AlWMo (Imm2)

AlWMo was modelled from TiWMo (Imm2; itself made from Mo by substitution) by replacing Ti by Al.

VASP relaxed the cell in PBE, with PBE PAW potentials (Al, Mo_sv, W_sv), a 450 eV cutoff, Gaussian smearing of 0.1 eV. That geometry also served for LAK (VASP). A copy was also relaxed with the machine-learned potential SevenNet-0.

Computing times, on virtual CPUs of a shared server
Method | k-points | One run
PBE (VASP) | 14×14×14 | 2.5 min on 1 CPU
LAK (VASP) | 14×14×14 | 6.5 min on 2 CPUs
SevenNet-0 | n/a | under 1 s on 1 CPU
One run is the wall time to compute the 3-atom cell from scratch, at fixed geometry with those k-points, plus any analysis of its bands, orbitals and charges, which differs between methods.

A machine-learned potential finds that this structure, once disturbed, distorts and gains at least 122 meV per atom. The density of states is a broadened average over interpolated bands, and can be 20% or more from the value at the Fermi level itself. The Fermi velocity is from interpolated bands, which at times puts it 10 to 20% too low.

The crystal is orthorhombic (Imm2). Its primitive cell in fractional coordinates:
a, b, c = 2.7, 4.281, 4.804 Å; α, β, γ = 116.46°, 106.32°, 90°
Al 0.9994 0.9994 0.9989
Mo 0.6636 0.6636 0.3273
W 0.3369 0.3369 0.6739

Formation energy (eV/atom): PBE gives 0.056, SevenNet-0 gives −0.091
Volume per atom (Å³): PBE gives 15.73, SevenNet-0 gives 15.75
Density of states at E_F (states/eV per atom): PBE gives 0.64, LAK gives 0.54
Mean Fermi velocity (10⁵ m/s): PBE gives 4.8, LAK gives 5.6

It has no band gap in PBE, and the states at the Fermi level are mainly Mo d and W d. The force field EAM disagrees on the volume per atom, giving 17.40 Å³.

At 0 K, SevenNet-0 finds almost no stiffness against one strain. In PBE it is unstable against its elements.